Crystal record: Ag5PdAl (P1)

This crystal was modelled from Ag6Al (R-3) by replacing 16.7% of the Ag by Pd in an ordered pattern.

We optimised the atoms and lattice with plane-wave r2SCAN in VASP. For comparison we relaxed it with PBEsol (VASP) and the machine-learned potential SevenNet-0.

Computing times, on virtual CPUs of a shared Intel Xeon server
Method | k-points | One run
r2SCAN (VASP) | 8×8×8 | not given
r2SCAN (GPAW) | 8×8×8 | 8.9 min on 8 CPUs
PBEsol (VASP) | 8×8×8 | not given
r2SCAN-L (VASP) | 8×8×8 | not given
SevenNet-0 | n/a | under 1 s on 1 CPU
One run is the wall time to compute the 7-atom cell from scratch, at fixed geometry with those k-points, plus any analysis of its bands, orbitals and charges, which differs between methods.

The density of states is a broadened average over interpolated bands, and can be 20% or more from the value at the Fermi level itself.

data_Ag5PdAl
_symmetry_space_group_name_H-M 'P1'
_symmetry_Int_Tables_number 1
_cell_length_a 4.824
_cell_length_b 4.994
_cell_length_c 5.037
_cell_angle_alpha 99.25
_cell_angle_beta 98.47
_cell_angle_gamma 100.54
loop_
_atom_site_label
_atom_site_fract_x
_atom_site_fract_y
_atom_site_fract_z
Al1 0.0069 0.0125 0.0269
Pd1 0.5646 0.1322 0.2606
Ag1 0.4322 0.8624 0.7164
Ag2 0.1409 0.2774 0.5717
Ag3 0.8544 0.7138 0.4292
Ag4 0.282 0.5675 0.1431
Ag5 0.719 0.4342 0.8521

At 0 K, SevenNet-0 finds no imaginary vibration in a supercell of 56 atoms. Its r2SCAN energy of mixing from Ag6Al and Pd6Al in the R-3 structure is −31 meV/atom.

Property | Method and value
Formation energy (eV/atom) | r2SCAN gives −0.114, PBEsol gives −0.138, SevenNet-0 gives −0.144
Volume per atom (Å³) | r2SCAN gives 16.54, PBEsol gives 16.02, SevenNet-0 gives 17.13
Bulk modulus (GPa) | SevenNet-0 gives 99
Density of states within 0.4 eV of E_F (states/eV per atom) | r2SCAN gives 0.30, PBEsol gives 0.31

It has no band gap in r2SCAN, and the states at the Fermi level are mainly Ag d, Ag p and Pd d.